Relaxed structures: ZrTaSi

In ZrTaSi, a fraction x of the Zr atoms was replaced by Ti. Every composition used one cell of 12 atoms with 4 of these sites, and the atoms and the lattice relaxed.

ZrTaSi (I4/mmm), relaxed in HSEsol:
{"group": "I4/mmm", "cell": {"a": 3.811, "c": 14.636}, "sites": [["Si", "4e", 0, 0, 0.3676], ["Ta", "4c", 0, 0.5, 0], ["Zr", "4e", 0, 0, 0.1777]]}

Zr3TiTa4Si4 (Amm2), relaxed in PBEsol (doubtful: it relaxed to a cell whose proportions differ from the given one's by over 8%):
{"group": "Amm2", "cell": {"a": 5.367, "b": 5.366, "c": 14.499}, "sites": [["Si", "2a", 0, 0, 0.3636], ["Si", "2a", 0, 0, 0.6346], ["Si", "2b", 0.5, 0, 0.1344], ["Si", "2b", 0.5, 0, 0.8673], ["Ta", "8f", 0.2493, 0.2499, 0.0008], ["Ti", "2a", 0, 0, 0.1748], ["Zr", "2a", 0, 0, 0.8222], ["Zr", "2b", 0.5, 0, 0.3221], ["Zr", "2b", 0.5, 0, 0.678]]}

Zr3TiTa4Si4 (Amm2), relaxed in r2SCAN+SOC:
{"group": "Amm2", "cell": {"a": 5.409, "b": 5.409, "c": 14.582}, "sites": [["Si", "2a", 0, 0, 0.3662], ["Si", "2a", 0, 0, 0.6353], ["Si", "2b", 0.5, 0, 0.1319], ["Si", "2b", 0.5, 0, 0.8663], ["Ta", "8f", 0.2493, 0.2498, 0.9992], ["Ti", "2a", 0, 0, 0.8258], ["Zr", "2a", 0, 0, 0.1777], ["Zr", "2b", 0.5, 0, 0.3222], ["Zr", "2b", 0.5, 0, 0.6778]]}

ZrTiTa2Si2 (I4mm), relaxed in r2SCAN+SOC:
{"group": "I4mm", "cell": {"a": 3.804, "c": 14.413}, "sites": [["Si", "2a", 0, 0, 0.3645], ["Si", "2a", 0, 0, 0.6354], ["Ta", "4b", 0, 0.5, 0.0017], ["Ti", "2a", 0, 0, 0.1748], ["Zr", "2a", 0, 0, 0.8218]]}

ZrTiTa2Si2 (I4mm), relaxed in HSE06:
{"group": "I4mm", "cell": {"a": 3.797, "c": 14.395}, "sites": [["Si", "2a", 0, 0, 0.3645], ["Si", "2a", 0, 0, 0.6357], ["Ta", "4b", 0, 0.5, 0.4982], ["Ti", "2a", 0, 0, 0.8246], ["Zr", "2a", 0, 0, 0.1788]]}

ZrTiTa2Si2 (I4mm), relaxed in HSEsol:
{"group": "I4mm", "cell": {"a": 3.769, "c": 14.319}, "sites": [["Si", "2a", 0, 0, 0.3643], ["Si", "2a", 0, 0, 0.636], ["Ta", "4b", 0, 0.5, 0.4983], ["Ti", "2a", 0, 0, 0.8245], ["Zr", "2a", 0, 0, 0.1787]]}

ZrTi3Ta4Si4 (Amm2), relaxed in PBEsol (doubtful: it relaxed to a cell whose proportions differ from the given one's by over 8%):
{"group": "Amm2", "cell": {"a": 5.31, "b": 5.309, "c": 14.158}, "sites": [["Si", "2a", 0, 0, 0.3613], ["Si", "2a", 0, 0, 0.6358], ["Si", "2b", 0.5, 0, 0.141], ["Si", "2b", 0.5, 0, 0.8612], ["Ta", "8f", 0.2509, 0.25, 0.5008], ["Ti", "2a", 0, 0, 0.1755], ["Ti", "2b", 0.5, 0, 0.3251], ["Ti", "2b", 0.5, 0, 0.6753], ["Zr", "2a", 0, 0, 0.8214]]}

ZrTi3Ta4Si4 (Amm2), relaxed in r2SCAN+SOC:
{"group": "Amm2", "cell": {"a": 5.351, "b": 5.351, "c": 14.223}, "sites": [["Si", "2a", 0, 0, 0.3622], ["Si", "2a", 0, 0, 0.6351], ["Si", "2b", 0.5, 0, 0.1402], ["Si", "2b", 0.5, 0, 0.862], ["Ta", "8f", 0.2508, 0.25, 0.5009], ["Ti", "2a", 0, 0, 0.1752], ["Ti", "2b", 0.5, 0, 0.3252], ["Ti", "2b", 0.5, 0, 0.675], ["Zr", "2a", 0, 0, 0.8214]]}

TiTaSi (I4/mmm), relaxed in r2SCAN+SOC:
{"group": "I4/mmm", "cell": {"a": 3.762, "c": 14.016}, "sites": [["Si", "4e", 0, 0, 0.3598], ["Ta", "4c", 0, 0.5, 0], ["Ti", "4e", 0, 0, 0.1752]]}

TiTaSi (started in I4/mmm), relaxed in HSE06:
{"group": "Fmmm", "cell": {"a": 5.307, "b": 5.309, "c": 13.992}, "sites": [["Si", "8i", 0, 0, 0.3595], ["Ta", "8e", 0.25, 0.25, 0], ["Ti", "8i", 0, 0, 0.176]]}
